Relaxed structures from a DFT study of InP (F-43m) with Si on 3.12% of the P sites (6.1×10²⁰ cm⁻³); periodic array of neutral dopants, at the undoped r2SCAN+rVV10 lattice

They can include metastable forms, forms that only their symmetry keeps from distorting, and reference structures, such as a clean host or a free molecule. Many lattices were held, and may come from another functional.

A doped cell (32 In, 31 P and 1 Si atoms), relaxed in r2SCAN on the undoped crystal's lattice:
64
Lattice="11.7714 0 0 0 11.7714 0 0 0 11.7714" pbc="T T T"
In 5.895 0 0.005
In 8.826 2.947 0.003
In 0 5.893 0.005
In 2.948 8.827 0.004
P 1.473 1.474 1.469
P 7.362 1.473 1.47
P 4.417 4.417 1.468
P 10.3 4.416 1.472
P 1.474 7.361 1.469
P 7.359 7.359 1.47
P 4.419 10.303 1.473
P 10.301 10.301 1.468
In 2.943 0.004 2.949
In 8.827 0 2.937
In 0.003 2.943 2.948
In 5.895 2.947 2.934
In 2.946 5.894 2.935
In 8.83 5.886 2.943
In 0.001 8.826 2.937
In 5.887 8.83 2.944
P 4.429 1.484 4.4
P 10.291 1.467 4.402
P 1.482 4.428 4.401
P 7.362 4.415 4.414
P 4.417 7.36 4.414
P 10.301 7.358 4.412
P 1.466 10.29 4.402
P 7.357 10.302 4.413
In 0.007 0.008 5.889
In 5.879 0.003 5.886
In 2.942 2.941 5.889
In 8.838 2.942 5.887
In 0.003 5.881 5.886
In 5.896 5.895 5.883
In 2.944 8.838 5.886
In 8.826 8.826 5.882
P 4.43 4.429 7.346
P 10.291 10.291 7.348
Si 1.473 1.474 7.356
P 7.357 1.472 7.357
P 10.29 4.428 7.362
P 1.474 7.36 7.357
P 7.362 7.361 7.356
P 4.429 10.288 7.366
In 2.942 0.007 8.822
In 8.839 0.005 8.827
In 0.007 2.942 8.822
In 5.88 2.943 8.827
In 2.944 5.88 8.826
In 8.826 5.893 8.829
In 0.002 8.838 8.827
In 5.895 8.824 8.83
P 4.429 1.465 10.312
P 10.293 1.482 10.31
P 1.466 4.428 10.312
P 7.357 4.417 10.298
P 4.417 7.358 10.299
P 10.301 7.36 10.3
P 1.483 10.291 10.309
P 7.36 10.303 10.298
In 0.003 0.002 11.762
In 2.944 2.943 11.763
In 5.887 5.887 11.769
In 8.83 8.831 11.769
